Relaxed structures: InBiO4

In InBiO4, one O atom in 16 (next to 2 Bi and 1 In) was replaced by N, F or Cl. All runs used one cell of 24 atoms, in which the atoms and the lattice relaxed.

InBiO4 (P2/c), relaxed in r2SCAN+rVV10:
{"group": "P2/c", "cell": {"a": 4.94, "b": 5.843, "c": 5.374, "beta": 91.62}, "sites": [["Bi", "2e", 0, 0.1764, 0.75], ["In", "2f", 0.5, 0.3254, 0.25], ["O", "4g", 0.2288, 0.0973, 0.4311], ["O", "4g", 0.2653, 0.3988, 0.9194]]}

N substituting for O (next to 2 Bi and 1 In) in InBiO4 (P2/c), 1 in 16, spin-polarized, relaxed in r2SCAN:
24
Lattice="-4.7894 -0.0033 -5.4035 5.0752 0.0125 -5.4493 4.923 -5.9155 -0.0181" pbc="T T T"
In 2.706 -3.961 -9.492
Bi 0.238 -1.039 -9.49
N 6.295 -5.284 -8.594
O 1.539 -2.344 -8.585
O 3.82 -3.572 -7.701
O -0.941 -0.605 -7.744
Bi 5.103 -4.892 -6.78
In 2.638 -1.961 -6.8
O 1.478 -3.588 -5.887
O 6.398 -3.568 -5.874
O -3.708 -0.637 -5.835
O 1.287 -0.603 -5.8
O 3.939 -5.32 -5.068
O 8.899 -5.275 -5.046
O -1.194 -2.326 -4.955
O 3.755 -2.327 -5.011
In 2.62 -3.923 -4.095
Bi 0.104 -1.022 -4.063
O 1.393 -2.337 -3.164
O 6.108 -5.319 -3.122
O 3.696 -3.56 -2.27
O -1.128 -0.557 -2.349
Bi 4.962 -4.897 -1.367
In 2.497 -1.956 -1.358

N substituting for O (next to 2 Bi and 1 In) in InBiO4 (P2/c), 1 in 16, spin-polarized, relaxed in PBEsol:
24
Lattice="-4.788 -0.0035 -5.4137 5.0754 0.008 -5.4612 4.9249 -5.9203 -0.0214" pbc="T T T"
In 2.711 -3.974 -9.51
Bi 0.245 -1.054 -9.508
N 6.317 -5.313 -8.61
O 1.532 -2.378 -8.587
O -0.943 -0.602 -7.765
O 3.823 -3.563 -7.725
Bi 5.116 -4.893 -6.805
In 2.64 -1.959 -6.814
O 1.475 -3.573 -5.891
O 6.401 -3.557 -5.878
O -3.705 -0.633 -5.848
O 1.307 -0.592 -5.803
O 3.935 -5.334 -5.092
O 8.907 -5.282 -5.051
O -1.198 -2.341 -4.975
O 3.757 -2.348 -5.03
In 2.618 -3.939 -4.108
Bi 0.102 -1.028 -4.076
O 1.383 -2.362 -3.162
O 6.121 -5.339 -3.124
O -1.153 -0.537 -2.364
O 3.698 -3.544 -2.291
Bi 4.963 -4.892 -1.374
In 2.495 -1.951 -1.365

N substituting for O (next to 2 Bi and 1 In) in InBiO4 (P2/c), 1 in 16, spin-polarized, relaxed in r2SCAN+rVV10:
24
Lattice="-4.7807 -0.0036 -5.387 5.0622 0.0117 -5.4294 4.9124 -5.8867 -0.017" pbc="T T T"
In 2.698 -3.953 -9.458
Bi 0.235 -1.043 -9.458
N 6.284 -5.267 -8.56
O 1.529 -2.345 -8.55
O 3.814 -3.543 -7.679
O -0.948 -0.592 -7.724
Bi 5.091 -4.861 -6.757
In 2.631 -1.943 -6.775
O 1.47 -3.561 -5.861
O 6.378 -3.54 -5.848
O -3.699 -0.628 -5.814
O 1.288 -0.592 -5.776
O 3.923 -5.306 -5.056
O 8.872 -5.26 -5.031
O 3.752 -2.328 -4.999
O -1.19 -2.328 -4.944
In 2.615 -3.914 -4.081
Bi 0.101 -1.026 -4.049
O 6.097 -5.302 -3.107
O 1.384 -2.337 -3.148
O 3.694 -3.529 -2.267
O -1.134 -0.543 -2.347
Bi 4.95 -4.865 -1.361
In 2.491 -1.937 -1.352

F substituting for O (next to 2 Bi and 1 In) in InBiO4 (P2/c), 1 in 16, relaxed in r2SCAN:
24
Lattice="-4.8624 -0.0231 -5.4518 5.0861 0.0256 -5.4387 4.9453 -5.888 0.0071" pbc="T T T"
Bi 0.133 -1.12 -9.6
In 2.662 -3.97 -9.529
O 1.513 -2.305 -8.639
F 6.329 -5.246 -8.542
O 3.785 -3.534 -7.754
O -0.901 -0.57 -7.79
In 2.561 -1.922 -6.832
Bi 4.995 -4.813 -6.674
O 1.436 -3.574 -5.89
O 6.427 -3.55 -5.881
O -3.725 -0.622 -5.837
O 1.212 -0.572 -5.82
O 3.738 -2.387 -5.106
O 3.853 -5.33 -4.984
O 8.943 -5.27 -5.006
O -1.229 -2.368 -5.006
In 2.576 -3.882 -4.095
Bi 0.057 -1.064 -4.047
O 6.127 -5.297 -3.115
O 1.422 -2.328 -3.149
O 3.693 -3.529 -2.299
O -1.101 -0.594 -2.304
Bi 4.984 -4.853 -1.358
In 2.539 -1.927 -1.348

F substituting for O (next to 2 Bi and 1 In) in InBiO4 (P2/c), 1 in 16, relaxed in PBEsol:
24
Lattice="-4.8739 -0.0206 -5.4501 5.0969 0.0293 -5.436 4.9556 -5.8769 0.011" pbc="T T T"
Bi 0.133 -1.122 -9.592
In 2.664 -3.968 -9.521
O 1.517 -2.31 -8.624
F 6.335 -5.24 -8.528
O 3.798 -3.502 -7.761
O -0.914 -0.552 -7.79
In 2.568 -1.904 -6.824
Bi 5.002 -4.788 -6.665
O 1.436 -3.546 -5.874
O 6.442 -3.523 -5.868
O -3.726 -0.605 -5.825
O 1.22 -0.554 -5.812
O 3.762 -2.405 -5.118
O 3.845 -5.336 -4.989
O 8.946 -5.274 -5.007
O -1.226 -2.386 -5.015
In 2.584 -3.88 -4.09
Bi 0.055 -1.071 -4.045
O 6.145 -5.296 -3.104
O 1.425 -2.337 -3.136
O 3.71 -3.497 -2.308
O -1.115 -0.578 -2.309
Bi 4.992 -4.833 -1.351
In 2.545 -1.911 -1.344

F substituting for O (next to 2 Bi and 1 In) in InBiO4 (P2/c), 1 in 16, relaxed in r2SCAN+rVV10:
24
Lattice="-4.8623 -0.0216 -5.4334 5.0749 0.0255 -5.4104 4.9404 -5.8524 0.0128" pbc="T T T"
Bi 0.122 -1.126 -9.556
In 2.649 -3.957 -9.485
O 1.504 -2.299 -8.595
F 6.314 -5.228 -8.487
O -0.912 -0.553 -7.759
O 3.781 -3.494 -7.728
In 2.552 -1.896 -6.797
Bi 4.98 -4.766 -6.637
O 1.425 -3.539 -5.856
O 6.415 -3.514 -5.846
O -3.723 -0.604 -5.808
O 1.208 -0.555 -5.789
O 3.741 -2.395 -5.092
O 3.834 -5.314 -4.963
O 8.918 -5.253 -4.981
O -1.224 -2.37 -4.995
In 2.566 -3.872 -4.072
Bi 0.051 -1.07 -4.03
O 6.12 -5.275 -3.09
O 1.415 -2.325 -3.127
O 3.696 -3.489 -2.295
O -1.109 -0.577 -2.298
Bi 4.974 -4.811 -1.345
In 2.537 -1.899 -1.339

Cl substituting for O (next to 2 Bi and 1 In) in InBiO4 (P2/c), 1 in 16, relaxed in r2SCAN:
24
Lattice="-4.8647 -0.0476 -5.4612 5.1905 0.1033 -5.5391 4.9378 -5.9263 -0.011" pbc="T T T"
Bi 0.156 -1.091 -9.733
In 2.698 -3.977 -9.647
O 1.512 -2.352 -8.769
Cl 6.715 -5.329 -8.53
O 3.809 -3.548 -7.856
O -0.88 -0.559 -7.844
In 2.572 -1.898 -6.996
Bi 4.958 -4.811 -6.686
O 1.483 -3.571 -5.989
O 6.458 -3.533 -5.979
O -3.726 -0.662 -5.848
O 1.212 -0.58 -5.846
O 3.81 -2.321 -5.305
O 9.031 -5.203 -5.14
O 3.858 -5.309 -4.999
O -1.259 -2.368 -4.975
In 2.694 -3.692 -4.216
Bi 0.075 -1.053 -4.069
O 6.132 -5.29 -3.194
O 1.502 -2.263 -3.198
O 3.752 -3.503 -2.315
O -0.987 -0.708 -2.262
Bi 5.031 -4.883 -1.397
In 2.557 -1.943 -1.344

Cl substituting for O (next to 2 Bi and 1 In) in InBiO4 (P2/c), 1 in 16, relaxed in PBEsol:
24
Lattice="-4.8696 -0.0409 -5.459 5.1958 0.1045 -5.5371 4.9461 -5.9203 -0.0067" pbc="T T T"
Bi 0.161 -1.085 -9.725
In 2.699 -3.971 -9.642
O 1.509 -2.356 -8.753
Cl 6.737 -5.333 -8.507
O 3.816 -3.521 -7.861
O -0.887 -0.545 -7.848
In 2.574 -1.885 -6.988
Bi 4.965 -4.789 -6.682
O 1.481 -3.542 -5.974
O 6.47 -3.508 -5.97
O -3.719 -0.64 -5.834
O 1.224 -0.561 -5.843
O 3.833 -2.338 -5.313
O 9.037 -5.205 -5.132
O 3.848 -5.317 -5.005
O -1.258 -2.381 -4.982
In 2.697 -3.693 -4.213
Bi 0.075 -1.055 -4.071
O 6.146 -5.29 -3.187
O 1.499 -2.276 -3.187
O 3.757 -3.485 -2.32
O -0.993 -0.7 -2.26
Bi 5.035 -4.872 -1.392
In 2.56 -1.931 -1.343

Cl substituting for O (next to 2 Bi and 1 In) in InBiO4 (P2/c), 1 in 16, relaxed in r2SCAN+rVV10:
24
Lattice="-4.8586 -0.0451 -5.4459 5.1728 0.1017 -5.5137 4.9282 -5.8949 -0.0054" pbc="T T T"
Bi 0.145 -1.095 -9.696
In 2.682 -3.965 -9.61
O 1.497 -2.349 -8.73
Cl 6.693 -5.309 -8.482
O 3.8 -3.514 -7.835
O -0.89 -0.545 -7.814
In 2.558 -1.876 -6.966
Bi 4.937 -4.767 -6.652
O 1.469 -3.54 -5.961
O 6.442 -3.5 -5.951
O -3.717 -0.644 -5.823
O 1.21 -0.566 -5.818
O 3.813 -2.333 -5.297
O 8.996 -5.189 -5.118
O 3.834 -5.296 -4.977
O -1.255 -2.368 -4.962
In 2.68 -3.679 -4.197
Bi 0.07 -1.056 -4.055
O 6.119 -5.268 -3.175
O 1.493 -2.258 -3.179
O 3.749 -3.473 -2.311
O -0.986 -0.701 -2.25
Bi 5.017 -4.85 -1.386
In 2.553 -1.92 -1.335
